Monoclinic Li7Co3Mn2O12 from first principles

The starting structure is Materials Project mp-1174467.

VASP relaxed the atoms and the lattice in PBE+U, with PBE PAW potentials (Li_sv, O, Mn_pv, Co), a 520 eV cutoff, Gaussian smearing of 0.05 eV, U = 3.9 eV on Mn d, U = 3.32 eV on Co d and 6×6×3 k-points along the computed cell's own vectors. r2SCAN was run once at that geometry, with no U, from the same starting spins. The spins are collinear and spin–orbit coupling is left out, so no moment has an orbital part. An atom's moment is the part within a sphere round it, so the atoms' moments needn't add up to the cell's. In a test, such moments on V to Ni lay typically 0.2 to 0.4 μB from measured ordered moments. In a test, a search of spin orders like the one below ended with antiparallel spins for three in four known antiferromagnets, and with parallel ones for seven in eight ferromagnets.

Computing times, on virtual CPUs of a shared Intel Xeon server
Method | k-points | Work | Runs | Total CPU time
PBE+U (VASP) | 6×6×3 | 1 cell of 24 atoms, relaxed | 14 | 32 h
r2SCAN (VASP) | 6×6×3 | 1 cell of 24 atoms, fixed geometry | 1 | 97 min
A total includes any relaxation, mostly from another method's geometry, and further runs for band edges, spin states, other properties or references, whose cells and meshes can differ.

The PBE+U formation energy is against the pure elements, each relaxed by the same method but with no U on Mn or Co. It includes the fitted corrections of Wang et al. (2021) that the Materials Project uses: −0.687 eV for each O, −1.668 eV for each Mn and −1.638 eV for each Co. In a test on known compounds, such values lay typically 0.05 eV per atom from measured enthalpies, and over 0.18 in one case of ten. It doesn't show whether the crystal is stable against other compounds.

Net spin moment of the 24-atom cell: PBE+U gives 6.00 μB, r2SCAN gives 6.00 μB
Formation energy: PBE+U gives −1.986 eV/atom
Volume: PBE+U gives 8.35 Å³ per atom

In PBE+U the state given has parallel spins, and a gap at the computed k-points. Its spins started with sizes of 5 μB on Mn and 0.6 μB on Co. The crystal was first relaxed from a start with parallel spins, and one other pattern of signs was then tried at that geometry. The first state is the one given. The other had antiparallel spins that cancel, and lay 7 meV per atom of Mn above it. So small a difference leaves the true order open. The same was done from high starting moments on Co, which ended 72 meV per atom higher, with up to 3.1 μB on Co. The relaxation kept the symmetry of the atoms and their starting spins. Any distortions of under 0.02 Å were then averaged out.

The crystal is monoclinic, C2/m (No. 12), with a = 4.941 Å, b = 8.559 Å, c = 9.624 Å, β = 99.9°. These and the sites are of the conventional cell, and the computed one has 24 atoms.

Element | Site | Position | Spin moment in PBE+U (μB) | Spin moment in r2SCAN (μB)
Li | 8j | 0.2513, 0.1644, 0.2471 | 0.00 | 0.00
Li | 4i | 0.7444, 0, 0.2472 | 0.00 | 0.00
Li | 2d | 0, 1/2, 1/2 | 0.00 | 0.00
O | 8j | 0.1399, 0.3220, 0.3857 | −0.04 | 0.02
O | 8j | 0.3692, 0.3333, 0.1074 | 0.00 | 0.00
O | 4i | 0.1059, 0, 0.3857 | −0.04 | 0.02
O | 4i | 0.3695, 0, 0.1089 | 0.00 | 0.00
Mn | 4h | 0, 0.1667, 1/2 | 3.07 | 2.86
Co | 2a | 0, 0, 0 | 0.00 | 0.00
Co | 4g | 0, 0.3331, 0 | 0.00 | 0.00